Relaxed structures: GaAlN2

A uniaxial stress strained GaAlN2 along [100]. Positive strain is tensile. Indices refer to the conventional cell of the ordered crystal (Pmn21). On the hexagonal axes of the simpler crystal in which Al and Ga aren't told apart, [100] is of the type <11-20>. The atoms and the rest of the lattice relaxed, so that the only stress is the imposed one.

GaAlN2 (Pmn21), -2.4% uniaxial strain along [100], relaxed in PBE (VASP):
{"group": "Pmn2_1", "cell": {"a": 3.096, "b": 5.534, "c": 5.156}, "sites": [["Al", "2a", 0, 0.4183, 0.4987], ["Ga", "2a", 0, 0.0869, 0.9999], ["N", "2a", 0, 0.0944, 0.381], ["N", "2a", 0, 0.4227, 0.8704]]}

GaAlN2 (Pmn21), -1.2% uniaxial strain along [100], relaxed in PBE (VASP):
{"group": "Pmn2_1", "cell": {"a": 3.134, "b": 5.515, "c": 5.146}, "sites": [["Al", "2a", 0, 0.4187, 0.4982], ["Ga", "2a", 0, 0.0864, 0.9993], ["N", "2a", 0, 0.0929, 0.3816], ["N", "2a", 0, 0.4242, 0.8709]]}

GaAlN2 (Pmn21), +1.2% uniaxial strain along [100], relaxed in PBE (VASP):
{"group": "Pmn2_1", "cell": {"a": 3.21, "b": 5.475, "c": 5.126}, "sites": [["Al", "2a", 0, 0.4194, 0.4973], ["Ga", "2a", 0, 0.0854, 0.9982], ["N", "2a", 0, 0.09, 0.3826], ["N", "2a", 0, 0.4274, 0.872]]}

GaAlN2 (Pmn21), +2.4% uniaxial strain along [100], relaxed in PBE (VASP):
{"group": "Pmn2_1", "cell": {"a": 3.248, "b": 5.454, "c": 5.115}, "sites": [["Al", "2a", 0, 0.4197, 0.4968], ["Ga", "2a", 0, 0.085, 0.9977], ["N", "2a", 0, 0.0885, 0.383], ["N", "2a", 0, 0.4289, 0.8725]]}

GaAlN2 (Pmn21), +2.4% uniaxial strain along [100], other dimensions held, relaxed in PBE (VASP):
{"group": "Pmn2_1", "cell": {"a": 3.248, "b": 5.495, "c": 5.136}, "sites": [["Al", "2a", 0, 0.4194, 0.4969], ["Ga", "2a", 0, 0.0852, 0.9977], ["N", "2a", 0, 0.0893, 0.3829], ["N", "2a", 0, 0.4281, 0.8724]]}
